Relaxed structures: Cu2OSe

Superlattices of Cu2OSe and Cu2OS were built with (100) interfaces. Each has n planes of Se and then n of S, and n was varied. Indices refer to the conventional cell of the ordered crystal (C2). On the tetragonal axes of the simpler crystal in which O and Se aren't told apart, (100) is of the type {110}. Each stands free: its atoms and lattice relaxed, so the two kinds of layer share one in-plane lattice. The two pure crystals are given unstrained, in the same structure.

Cu2OSe (C2), relaxed in PBEsol (VASP):
{"group": "C2", "cell": {"a": 4.537, "b": 4.472, "c": 5.814, "beta": 94.13}, "sites": [["Cu", "4c", 0.2485, 0.7526, 0.3016], ["O", "2b", 0, 0.5181, 0.5], ["Se", "2a", 0, 0.4767, 0]]}
